Relaxed structures: MgZrZn

In MgZrZn, every Zn atom was replaced by Cd, In or Hg. Each began in the structure of MgZrZn, and the atoms and the lattice relaxed within its symmetry.

MgZrZn (P4/nmm), relaxed in LDA (VASP):
{"group": "P4/nmm", "origin": 2, "cell": {"a": 3.054, "c": 11.871}, "sites": [["Mg", "2c", 0.25, 0.25, 0.9042], ["Zn", "2c", 0.25, 0.25, 0.2406], ["Zr", "2c", 0.25, 0.25, 0.5975]]}

MgZrZn (P4/nmm), relaxed in BEEF-vdW (VASP):
{"group": "P4/nmm", "origin": 2, "cell": {"a": 3.142, "c": 12.147}, "sites": [["Mg", "2c", 0.25, 0.25, 0.9068], ["Zn", "2c", 0.25, 0.25, 0.2409], ["Zr", "2c", 0.25, 0.25, 0.5957]]}

MgZrZn (P4/nmm), relaxed in rSCAN (VASP):
{"group": "P4/nmm", "origin": 2, "cell": {"a": 3.116, "c": 12.023}, "sites": [["Mg", "2c", 0.25, 0.25, 0.9044], ["Zn", "2c", 0.25, 0.25, 0.2405], ["Zr", "2c", 0.25, 0.25, 0.5972]]}

MgZrCd (P4/nmm), relaxed in PBEsol (our DFT code):
{"group": "P4/nmm", "origin": 2, "cell": {"a": 3.157, "c": 12.714}, "sites": [["Cd", "2c", 0.25, 0.25, 0.2412], ["Mg", "2c", 0.25, 0.25, 0.913], ["Zr", "2c", 0.25, 0.25, 0.5879]]}

MgZrCd (P4/nmm), relaxed in LDA (VASP):
{"group": "P4/nmm", "origin": 2, "cell": {"a": 3.119, "c": 12.591}, "sites": [["Cd", "2c", 0.25, 0.25, 0.2399], ["Mg", "2c", 0.25, 0.25, 0.913], ["Zr", "2c", 0.25, 0.25, 0.5887]]}

MgZrCd (P4/nmm), relaxed in rSCAN (VASP):
{"group": "P4/nmm", "origin": 2, "cell": {"a": 3.201, "c": 12.653}, "sites": [["Cd", "2c", 0.25, 0.25, 0.238], ["Mg", "2c", 0.25, 0.25, 0.9145], ["Zr", "2c", 0.25, 0.25, 0.5884]]}

MgZrCd (P4/nmm), relaxed in HSE06 (our DFT code):
{"group": "P4/nmm", "origin": 2, "cell": {"a": 3.227, "c": 12.597}, "sites": [["Cd", "2c", 0.25, 0.25, 0.2387], ["Mg", "2c", 0.25, 0.25, 0.9146], ["Zr", "2c", 0.25, 0.25, 0.5867]]}

MgZrIn (P4/nmm), relaxed in PBEsol (our DFT code):
{"group": "P4/nmm", "origin": 2, "cell": {"a": 3.085, "c": 13.897}, "sites": [["In", "2c", 0.25, 0.25, 0.2487], ["Mg", "2c", 0.25, 0.25, 0.9147], ["Zr", "2c", 0.25, 0.25, 0.5813]]}

MgZrIn (P4/nmm), relaxed in LDA (VASP):
{"group": "P4/nmm", "origin": 2, "cell": {"a": 3.052, "c": 13.752}, "sites": [["In", "2c", 0.25, 0.25, 0.2478], ["Mg", "2c", 0.25, 0.25, 0.9149], ["Zr", "2c", 0.25, 0.25, 0.5822]]}

MgZrIn (P4/nmm), relaxed in rSCAN (VASP):
{"group": "P4/nmm", "origin": 2, "cell": {"a": 3.112, "c": 13.987}, "sites": [["In", "2c", 0.25, 0.25, 0.2467], ["Mg", "2c", 0.25, 0.25, 0.9151], ["Zr", "2c", 0.25, 0.25, 0.581]]}

MgZrIn (P4/nmm), relaxed in HSE06 (our DFT code):
{"group": "P4/nmm", "origin": 2, "cell": {"a": 3.14, "c": 13.871}, "sites": [["In", "2c", 0.25, 0.25, 0.2494], ["Mg", "2c", 0.25, 0.25, 0.9136], ["Zr", "2c", 0.25, 0.25, 0.5796]]}

MgZrHg (P4/nmm), relaxed in PBEsol (our DFT code):
{"group": "P4/nmm", "origin": 2, "cell": {"a": 3.207, "c": 12.273}, "sites": [["Hg", "2c", 0.25, 0.25, 0.2394], ["Mg", "2c", 0.25, 0.25, 0.9095], ["Zr", "2c", 0.25, 0.25, 0.5898]]}

MgZrHg (P4/nmm), relaxed in LDA (VASP):
{"group": "P4/nmm", "origin": 2, "cell": {"a": 3.18, "c": 12.132}, "sites": [["Hg", "2c", 0.25, 0.25, 0.2372], ["Mg", "2c", 0.25, 0.25, 0.9099], ["Zr", "2c", 0.25, 0.25, 0.5906]]}

MgZrHg (P4/nmm), relaxed in BEEF-vdW (VASP):
{"group": "P4/nmm", "origin": 2, "cell": {"a": 3.269, "c": 12.527}, "sites": [["Hg", "2c", 0.25, 0.25, 0.239], ["Mg", "2c", 0.25, 0.25, 0.9136], ["Zr", "2c", 0.25, 0.25, 0.5873]]}

MgZrHg (P4/nmm), relaxed in rSCAN (VASP):
{"group": "P4/nmm", "origin": 2, "cell": {"a": 3.247, "c": 12.258}, "sites": [["Hg", "2c", 0.25, 0.25, 0.2365], ["Mg", "2c", 0.25, 0.25, 0.9103], ["Zr", "2c", 0.25, 0.25, 0.59]]}

MgZrHg (P4/nmm), relaxed in HSE06 (our DFT code):
{"group": "P4/nmm", "origin": 2, "cell": {"a": 3.279, "c": 12.069}, "sites": [["Hg", "2c", 0.25, 0.25, 0.2369], ["Mg", "2c", 0.25, 0.25, 0.9103], ["Zr", "2c", 0.25, 0.25, 0.5892]]}

MgZrHg (P4/nmm), held on the lattice of MgZrZn, relaxed in r2SCAN (our DFT code):
{"group": "P4/nmm", "origin": 2, "cell": {"a": 3.122, "c": 12.011}, "sites": [["Hg", "2c", 0.25, 0.25, 0.2308], ["Mg", "2c", 0.25, 0.25, 0.9156], ["Zr", "2c", 0.25, 0.25, 0.5927]]}

MgZrHg (P4/nmm), held on the lattice of MgZrZn, relaxed in PBEsol (our DFT code):
{"group": "P4/nmm", "origin": 2, "cell": {"a": 3.089, "c": 11.998}, "sites": [["Hg", "2c", 0.25, 0.25, 0.233], ["Mg", "2c", 0.25, 0.25, 0.915], ["Zr", "2c", 0.25, 0.25, 0.5921]]}

MgZrHg (P4/nmm), held on the lattice of MgZrZn, relaxed in LDA (VASP):
{"group": "P4/nmm", "origin": 2, "cell": {"a": 3.054, "c": 11.871}, "sites": [["Hg", "2c", 0.25, 0.25, 0.231], ["Mg", "2c", 0.25, 0.25, 0.9159], ["Zr", "2c", 0.25, 0.25, 0.5928]]}

MgZrHg (P4/nmm), held on the lattice of MgZrZn, relaxed in rSCAN (VASP):
{"group": "P4/nmm", "origin": 2, "cell": {"a": 3.112, "c": 12.045}, "sites": [["Hg", "2c", 0.25, 0.25, 0.2306], ["Mg", "2c", 0.25, 0.25, 0.9158], ["Zr", "2c", 0.25, 0.25, 0.5924]]}

MgZrHg (P4/nmm), held on the lattice of MgZrZn, relaxed in HSE06 (our DFT code):
{"group": "P4/nmm", "origin": 2, "cell": {"a": 3.163, "c": 11.89}, "sites": [["Hg", "2c", 0.25, 0.25, 0.231], ["Mg", "2c", 0.25, 0.25, 0.9154], ["Zr", "2c", 0.25, 0.25, 0.5916]]}
